Sc6Al2BO (Fm-3m)

This crystal was modelled from Sc6Al2CO (Fm-3m) by replacing C by B.

r2SCAN: meta-GGA DFT (our DFT code), gave the structure
PBEsol: plane-wave DFT (our DFT code), relaxed for itself

Computing times, on virtual CPUs of a shared AMD EPYC server
Method | k-points | One run
r2SCAN (our DFT code) | 6×6×6 | 36 s on 1 CPU
PBEsol (our DFT code) | 6×6×6 | 18 s on 1 CPU
SCAN (VASP) | 6×6×6 | not given
One run is the wall time to compute the 10-atom cell from scratch, at fixed geometry with those k-points, plus any analysis of its bands, orbitals and charges, which differs between methods.

The resistivity is only the part that phonons cause in a perfect, ordered crystal, by the Boltzmann equation with harmonic phonons and no thermal expansion. In tests, half of 74 compounds measured 1.1 to 2 times r2SCAN's value, or 1.2 to 2.1 times PBEsol's, in part from their defects. A quarter measured more, carbides often several times as much, and a few about a third less than was computed. Oxides are less sure: in IrO₂, both functionals give only about a quarter of a clean crystal's value. The density of states is a broadened average over interpolated bands, and can be 20% or more from the value at the Fermi level itself.

Cubic, Fm-3m (No. 225), with a = 9.000 Å
B 4a (0, 0, 0)
O 4b (0, 0, 1/2)
Al 8c (1/4, 1/4, 1/4)
Sc 24e (0, 0, 0.252)

Formation energy (eV/atom): r2SCAN gives −1.060, PBEsol gives −0.984
Volume per atom (Å³): r2SCAN gives 18.22, PBEsol gives 17.80
Resistivity from phonons at 300 K (mean over directions), in μΩ cm: r2SCAN gives 25.8, PBEsol gives 26.6
Bulk modulus (GPa): PBEsol gives 98
Density of states at E_F (states/eV per atom): r2SCAN gives 0.33, PBEsol gives 0.34
Shear modulus (GPa): PBEsol gives 77
Debye temperature from elasticity (K): PBEsol gives 608
Highest phonon at Γ (cm⁻¹): PBEsol gives 582

It has no band gap in r2SCAN, and the states at the Fermi level are mainly Sc d.

At 0 K, r2SCAN finds no imaginary vibration in a supercell of 80 atoms.